Relaxed structures: MoN

Biaxial strain was applied to MoN in the (0001) plane. Positive strain is tensile. The atoms and the rest of the lattice relaxed, so that the only stress is the imposed one.

MoN (P63/mmc), +0.5% biaxial strain in the (0001) plane, relaxed in PBE (Quantum ESPRESSO):
{"group": "P6_3/mmc", "cell": {"a": 2.869, "c": 5.673}, "sites": [["Mo", "2a", 0, 0, 0], ["N", "2d", "1/3", "2/3", 0.75]]}

MoN (P63/mmc), +1% biaxial strain in the (0001) plane, relaxed in PBE (Quantum ESPRESSO):
{"group": "P6_3/mmc", "cell": {"a": 2.883, "c": 5.658}, "sites": [["Mo", "2a", 0, 0, 0], ["N", "2d", "1/3", "2/3", 0.75]]}

MoN (P63/mmc), +1.5% biaxial strain in the (0001) plane, other dimensions held, relaxed in PBE (Quantum ESPRESSO):
{"group": "P6_3/mmc", "cell": {"a": 2.898, "c": 5.689}, "sites": [["Mo", "2a", 0, 0, 0], ["N", "2d", "1/3", "2/3", 0.75]]}
